Relaxed structures: Mo3SSe5

In Mo3SSe5, every Mo atom was replaced by V or W. Each began in the structure of Mo3SSe5, and the atoms and the lattice relaxed within its symmetry.

V3SSe5 (Cm), spin-polarized, relaxed in rev-vdW-DF2 (VASP):
{"group": "Cm", "cell": {"a": 12.509, "b": 3.297, "c": 9.833, "beta": 120.55}, "sites": [["S", "2a", 0.3257, 0, 0.4201], ["Se", "2a", 0.0039, 0, 0.7464], ["Se", "2a", 0.1038, 0, 0.4718], ["Se", "2a", 0.174, 0.5, 0.0861], ["Se", "2a", 0.2763, 0.5, 0.8046], ["Se", "2a", 0.4431, 0, 0.1393], ["V", "2a", 0.1147, 0, 0.2258], ["V", "2a", 0.2767, 0.5, 0.551], ["V", "2a", 0.4471, 0, 0.8887]]}

W3SSe5 (Cm), relaxed in r2SCAN+D3(BJ) (VASP):
{"group": "Cm", "cell": {"a": 13.136, "b": 3.28, "c": 9.993, "beta": 122.48}, "sites": [["S", "2a", 0.1735, 0.5, 0.5806], ["Se", "2a", 0.057, 0.5, 0.861], ["Se", "2a", 0.2233, 0, 0.1946], ["Se", "2a", 0.3268, 0, 0.9142], ["Se", "2a", 0.3941, 0.5, 0.5277], ["Se", "2a", 0.4968, 0.5, 0.254], ["W", "2a", 0.0533, 0.5, 0.1115], ["W", "2a", 0.2235, 0, 0.4475], ["W", "2a", 0.3864, 0.5, 0.7752]]}

W3SSe5 (Cm), relaxed in rev-vdW-DF2 (VASP):
{"group": "Cm", "cell": {"a": 13.149, "b": 3.283, "c": 10.002, "beta": 122.47}, "sites": [["S", "2a", 0.3275, 0, 0.4191], ["Se", "2a", 0.0046, 0, 0.7456], ["Se", "2a", 0.1046, 0, 0.4725], ["Se", "2a", 0.1746, 0.5, 0.0854], ["Se", "2a", 0.2754, 0.5, 0.8058], ["Se", "2a", 0.4417, 0, 0.1394], ["W", "2a", 0.1136, 0, 0.2248], ["W", "2a", 0.2766, 0.5, 0.5524], ["W", "2a", 0.4468, 0, 0.8886]]}

V3SSe5 (Cm), held on the lattice of Mo3SSe5, spin-polarized, relaxed in r2SCAN+D3(BJ) (VASP):
{"group": "Cm", "cell": {"a": 13.042, "b": 3.283, "c": 9.968, "beta": 122.16}, "sites": [["S", "2a", 0.3216, 0, 0.4208], ["Se", "2a", 0.1093, 0, 0.4711], ["Se", "2a", 0.1689, 0.5, 0.0869], ["Se", "2a", 0.281, 0.5, 0.8042], ["Se", "2a", 0.448, 0, 0.1383], ["Se", "2a", 0.4988, 0.5, 0.7469], ["V", "2a", 0.1144, 0, 0.2254], ["V", "2a", 0.2765, 0.5, 0.5518], ["V", "2a", 0.4469, 0, 0.8884]]}

V3SSe5 (Cm), held on the lattice of Mo3SSe5, spin-polarized, relaxed in rev-vdW-DF2 (VASP):
{"group": "Cm", "cell": {"a": 13.047, "b": 3.284, "c": 9.97, "beta": 122.17}, "sites": [["S", "2a", 0.1785, 0.5, 0.5792], ["Se", "2a", 0.0002, 0, 0.2533], ["Se", "2a", 0.0531, 0.5, 0.8617], ["Se", "2a", 0.2195, 0, 0.1957], ["Se", "2a", 0.3302, 0, 0.9133], ["Se", "2a", 0.3917, 0.5, 0.5285], ["V", "2a", 0.0528, 0.5, 0.1116], ["V", "2a", 0.2232, 0, 0.4485], ["V", "2a", 0.3856, 0.5, 0.7745]]}
